B6NP3Sb2 (P3m1)

This crystal was built from Al6NP3Sb2 (P3m1; itself made from AlP by substitution) by replacing Al by B.

VASP relaxed the cell in r2SCAN, with PBE PAW potentials (B, N, P, Sb), a 520 eV cutoff, Gaussian smearing of 0.1 eV. A copy was also relaxed with PBE (VASP) and the machine-learned potential MACE-MPA-0.

Computing times, on virtual CPUs of a shared server
Method | k-points | Work | Runs | Total CPU time
r2SCAN (VASP) | 8×8×2 to 10×10×2 | 5 cells of 12 atoms, relaxed | 30 | 3.4 h
PBE (VASP) | 8×8×2 to 10×10×2 | 5 cells of 12 atoms, relaxed | 23 | 87 min
SCAN (VASP) | 8×8×2 to 10×10×2 | 5 cells of 12 atoms, fixed geometry | 17 | 4.7 h
MACE-MPA-0 | n/a | 5 cells of 12 atoms, relaxed, some with phonons and elastic constants | 240 | 3 min
This crystal was computed as one of a series. A total includes any relaxation, mostly from another method's geometry, and further runs for band edges, spin states, other properties or references, whose cells and meshes can differ.

A machine-learned potential finds that this structure, once disturbed, distorts and gains at least 136 meV per atom. The density of states is a broadened average over interpolated bands, and can be 20% or more from the value at the Fermi level itself. The formation energy's elemental references include orthorhombic P.

The crystal is trigonal (P3m1). Its primitive cell in extended XYZ format, in Å:
12
Lattice="3.3256 0 0 -1.6628 2.88 0 0 0 16.166" pbc="T T T"
N 0 1.92 0.866
B 0 0 0.373
B 0 1.92 2.432
B 1.663 0.96 5.078
B 0 0 7.631
B 0 1.92 10.787
B 1.663 0.96 14.006
P 1.663 0.96 3.115
P 0 0 5.715
P 0 0 14.606
Sb 0 1.92 8.56
Sb 1.663 0.96 11.703

At 0 K, MACE-MPA-0 finds it unstable, with imaginary vibration at the zone centre (down to 163i cm⁻¹). In r2SCAN it is unstable against its elements.

Property | r2SCAN | PBE | MACE-MPA-0
Formation energy (eV/atom) | 0.134 | 0.187 | 0.164
Volume per atom (Å³) | 12.90 | 13.04 | 12.82
Density of states within 0.4 eV of E_F (states/eV per atom) | 0.05 | 0.06 | n/a

It has no band gap in r2SCAN.